Ba6Zn2HgIn3 (Immm)

Ba6Zn2HgIn3 was built from Ba2ZnIn (Fm-3m) by replacing 33.3% of the Zn by Hg in an ordered pattern.

Method
Structure relaxed by PBEsol in our DFT code. Relaxed separately: the hybrid HSE06 (our DFT code), the machine-learned potential MACE-MPA-0 and r2SCAN (our DFT code).

Computing times, on virtual CPUs of a shared AMD EPYC server
Method | k-points | One run
PBEsol (our DFT code) | 6×6×6 | 88 s on 1 CPU
r2SCAN (our DFT code) | 6×6×6 | 2.2 min on 2 CPUs
r2SCAN-L (VASP) | 6×6×6 | not given
SCAN+rVV10 (VASP) | 6×6×6 | not given
HSE06 (our DFT code) | 6×6×6 | 55 s on 16 CPUs
MACE-MPA-0 | n/a | under 1 s on 1 CPU
One run is the wall time to compute the 12-atom cell from scratch, at fixed geometry with those k-points, plus any analysis of its bands, orbitals and charges, which differs between methods.

HSE06 tends to make a metal's bands too wide and its moments too large, so a GGA is often nearer to measurement. The density of states is a broadened average over interpolated bands, and can be 20% or more from the value at the Fermi level itself. The k-mesh alone can make changes of about 3% in the density of states, so its trend here is hardly resolved.

Structure
The crystal is orthorhombic, Immm (No. 71), with a = 5.804 Å, b = 8.240 Å, c = 17.417 Å. Its sites are Hg 2a (0, 0, 0); Zn 4i (0, 0, 0.3328); In 2d (0, 1/2, 0), 4j (1/2, 0, 0.1668); Ba 4h (0, 0.247, 1/2), 8l (0, 0.251, 0.1674).

Properties
Formation energy (eV/atom): PBEsol gives −0.355, HSE06 gives −0.370, MACE-MPA-0 gives −0.345, r2SCAN gives −0.417
Volume per atom (Å³): PBEsol gives 34.71, HSE06 gives 37.61, MACE-MPA-0 gives 37.30, r2SCAN gives 37.00
Bulk modulus (GPa): PBEsol gives 26, MACE-MPA-0 gives 26, r2SCAN gives 24
Density of states within 0.4 eV of E_F (states/eV per atom): PBEsol gives 0.72, HSE06 gives 0.68, r2SCAN gives 0.74
Shear modulus (GPa): PBEsol gives 16, MACE-MPA-0 gives 17, r2SCAN gives 15
Debye temperature from elasticity (K): PBEsol gives 167, MACE-MPA-0 gives 172, r2SCAN gives 161

It has no band gap in PBEsol. It has none in HSE06 either.

Stability
At 0 K, PBEsol finds no imaginary vibration at the zone centre.